Crystal record: InGa5Al2As8 (Pm)

This crystal was derived from Ga3AlAs4 (Pm; itself made from GaAs by substitution) by replacing 16.7% of the Ga by In in an ordered pattern.

Method
We optimised the atoms and lattice with plane-wave PBEsol in VASP, keeping the symmetry. We then ran the hybrid HSE06@PBE (GPAW) on the result. For comparison we relaxed it with the machine-learned potential PET-OMat-S.

Computing times, on virtual CPUs of a shared server
Method | k-points | One run
PBEsol (VASP) | 4×6×2 | not given
HSE06@PBE (GPAW) | 2×3×1 | 1.8 min on 2 CPUs
PET-OMat-S | n/a | 1 s on 1 CPU
One run is the wall time to compute the 16-atom cell from scratch, at fixed geometry with those k-points, plus any analysis of its bands, orbitals and charges, which differs between methods.

Properties
Method | Band gap (eV) | Formation energy (eV/atom) | Volume per atom (Å³) | Bulk modulus (GPa)
PBEsol | 0.46 | −0.309 | 23.38 | n/a
HSE06@PBE | 1.31 | n/a | n/a | n/a
PET-OMat-S | n/a | −0.342 | 24.44 | 59

In PBEsol the gap is direct; the valence edge is mainly As p; the conduction edge is mainly Ga s and As s. The tight-binding model GFN1-xTB has no result, as it failed a test of convergence.

Stability
At 0 K, PET-OMat-S finds no imaginary vibration in a supercell of 32 atoms. Its PBEsol energy of mixing from Ga3AlAs4 and In3AlAs4 in the Pm structure is +7 meV/atom.

Structure
The crystal is monoclinic (Pm). Its primitive cell in extended XYZ format, in Å:
16
Lattice="6.9761 0 -0.0022 0 4.0355 0 -0.005 0 13.2903" pbc="T T T"
Al 4.632 0 6.585
Al 2.317 0 9.974
In 5.809 2.018 9.949
Ga 4.637 0 0.067
Ga 5.821 2.018 3.316
Ga 1.181 2.018 6.618
Ga 1.174 2.018 0.023
Ga 2.319 0 3.32
As 4.544 0 10.914
As 5.81 2.018 7.339
As 4.646 0 4.118
As 5.823 2.018 0.847
As 1.257 2.018 10.851
As 2.323 0 7.485
As 1.172 2.018 4.151
As 2.31 0 0.864